Relaxed structures: AgInTe2

One point defect at a time was put into AgInTe2: Ag vacancy; Te vacancy. The perfect cell has 32 atoms. Its lattice was held, and the atoms relaxed.

AgInTe2 (P-4m2), relaxed in r2SCAN+D4 (our DFT code):
{"group": "P-4m2", "cell": {"a": 4.528, "c": 6.554}, "sites": [["Ag", "1a", 0, 0, 0], ["In", "1c", 0.5, 0.5, 0.5], ["Te", "2g", 0, 0.5, 0.2436]]}

AgInTe2 (P-4m2), relaxed in LDA (CP2K):
{"group": "P-4m2", "cell": {"a": 4.5, "c": 6.42}, "sites": [["Ag", "1a", 0, 0, 0], ["In", "1c", 0.5, 0.5, 0.5], ["Te", "2g", 0, 0.5, 0.239]]}

A neutral Ag vacancy in AgInTe2 (P-4m2), 32-atom cell, relaxed in r2SCAN (our DFT code):
{"group": "I-42m", "cell": {"a": 12.867, "c": 13.165}, "sites": [["Ag", "2b", 0, 0, 0.5], ["Ag", "4c", 0, 0.5, 0], ["Ag", "8i", 0.2431, 0.2431, 0.9931], ["In", "16j", 0.0035, 0.2474, 0.7513], ["Te", "8i", 0.1136, 0.1136, 0.8824], ["Te", "8i", 0.1268, 0.1268, 0.3791], ["Te", "16j", 0.1253, 0.3732, 0.122]]}

A neutral Ag vacancy in AgInTe2 (P-4m2), 32-atom cell, relaxed in PBEsol (our DFT code):
{"group": "I-42m", "cell": {"a": 12.804, "c": 12.888}, "sites": [["Ag", "2b", 0, 0, 0.5], ["Ag", "4c", 0, 0.5, 0], ["Ag", "8i", 0.2426, 0.2426, 0.9922], ["In", "16j", 0.0037, 0.2471, 0.7518], ["Te", "8i", 0.1117, 0.1117, 0.8867], ["Te", "8i", 0.127, 0.127, 0.3818], ["Te", "16j", 0.1256, 0.373, 0.1192]]}

A neutral Ag vacancy in AgInTe2 (P-4m2), 32-atom cell, relaxed in r2SCAN+D4 (our DFT code):
{"group": "I-42m", "cell": {"a": 12.808, "c": 13.108}, "sites": [["Ag", "2b", 0, 0, 0.5], ["Ag", "4c", 0, 0.5, 0], ["Ag", "8i", 0.2427, 0.2427, 0.9928], ["In", "16j", 0.0035, 0.247, 0.7517], ["Te", "8i", 0.1124, 0.1124, 0.8836], ["Te", "8i", 0.127, 0.127, 0.3793], ["Te", "16j", 0.1256, 0.3732, 0.1219]]}

A neutral Ag vacancy in AgInTe2 (P-4m2), 32-atom cell, relaxed in LDA (CP2K):
{"group": "I-42m", "cell": {"a": 12.728, "c": 12.841}, "sites": [["Ag", "2b", 0, 0, 0.5], ["Ag", "4c", 0, 0.5, 0], ["Ag", "8i", 0.2424, 0.2424, 0.9923], ["In", "16j", 0.0037, 0.2469, 0.7519], ["Te", "8i", 0.1109, 0.1109, 0.887], ["Te", "8i", 0.1271, 0.1271, 0.3814], ["Te", "16j", 0.1257, 0.373, 0.1195]]}

A neutral Te vacancy in AgInTe2 (P-4m2), 32-atom cell, relaxed in r2SCAN (our DFT code):
{"group": "Fmm2", "cell": {"a": 18.196, "b": 18.196, "c": 13.165}, "sites": [["Ag", "8d", 0.1318, 0, 0.632], ["Ag", "8d", 0.1482, 0, 0.0885], ["Ag", "16e", 0.1193, 0.2491, 0.6329], ["In", "8c", 0, 0.0873, 0.3783], ["In", "8c", 0, 0.1321, 0.8667], ["In", "16e", 0.2452, 0.1274, 0.3776], ["Te", "4a", 0, 0, 0.7453], ["Te", "8b", 0.25, 0.25, 0.2447], ["Te", "8c", 0, 0.2306, 0.2589], ["Te", "8d", 0.2414, 0, 0.2525], ["Te", "16e", 0.1229, 0.1244, 0.5086], ["Te", "16e", 0.125, 0.1313, 0.9977]]}

A neutral Te vacancy in AgInTe2 (P-4m2), 32-atom cell, relaxed in PBEsol (our DFT code):
{"group": "Fmm2", "cell": {"a": 18.107, "b": 18.107, "c": 12.888}, "sites": [["Ag", "8d", 0.131, 0, 0.6308], ["Ag", "8d", 0.1481, 0, 0.0876], ["Ag", "16e", 0.1197, 0.2492, 0.6334], ["In", "8c", 0, 0.0874, 0.3767], ["In", "8c", 0, 0.1316, 0.8667], ["In", "16e", 0.2451, 0.1272, 0.378], ["Te", "4a", 0, 0, 0.7422], ["Te", "8b", 0.25, 0.25, 0.2423], ["Te", "8c", 0, 0.231, 0.2573], ["Te", "8d", 0.2428, 0, 0.2499], ["Te", "16e", 0.1223, 0.1248, 0.511], ["Te", "16e", 0.125, 0.1315, 0.0004]]}

A neutral Te vacancy in AgInTe2 (P-4m2), 32-atom cell, relaxed in r2SCAN+D4 (our DFT code):
{"group": "Fmm2", "cell": {"a": 18.114, "b": 18.114, "c": 13.108}, "sites": [["Ag", "8d", 0.1325, 0, 0.6331], ["Ag", "8d", 0.1465, 0, 0.0893], ["Ag", "16e", 0.1191, 0.2485, 0.6327], ["In", "8c", 0, 0.0865, 0.3766], ["In", "8c", 0, 0.1325, 0.8664], ["In", "16e", 0.245, 0.1276, 0.3779], ["Te", "4a", 0, 0, 0.7451], ["Te", "8b", 0.25, 0.25, 0.2444], ["Te", "8c", 0, 0.2299, 0.2588], ["Te", "8d", 0.2405, 0, 0.2527], ["Te", "16e", 0.1223, 0.124, 0.5086], ["Te", "16e", 0.1248, 0.1315, 0.9979]]}

A neutral Te vacancy in AgInTe2 (P-4m2), 32-atom cell, relaxed in LDA (CP2K):
{"group": "Fmm2", "cell": {"a": 18.0, "b": 18.0, "c": 12.841}, "sites": [["Ag", "8d", 0.1307, 0, 0.6306], ["Ag", "8d", 0.146, 0, 0.091], ["Ag", "16e", 0.1199, 0.2488, 0.6328], ["In", "8c", 0, 0.0871, 0.374], ["In", "8c", 0, 0.1315, 0.8672], ["In", "16e", 0.2451, 0.1271, 0.3784], ["Te", "4a", 0, 0, 0.7428], ["Te", "8b", 0.25, 0.25, 0.2429], ["Te", "8c", 0, 0.2314, 0.2571], ["Te", "8d", 0.2432, 0, 0.2503], ["Te", "16e", 0.1216, 0.1245, 0.5098], ["Te", "16e", 0.1249, 0.1315, 0.0006]]}
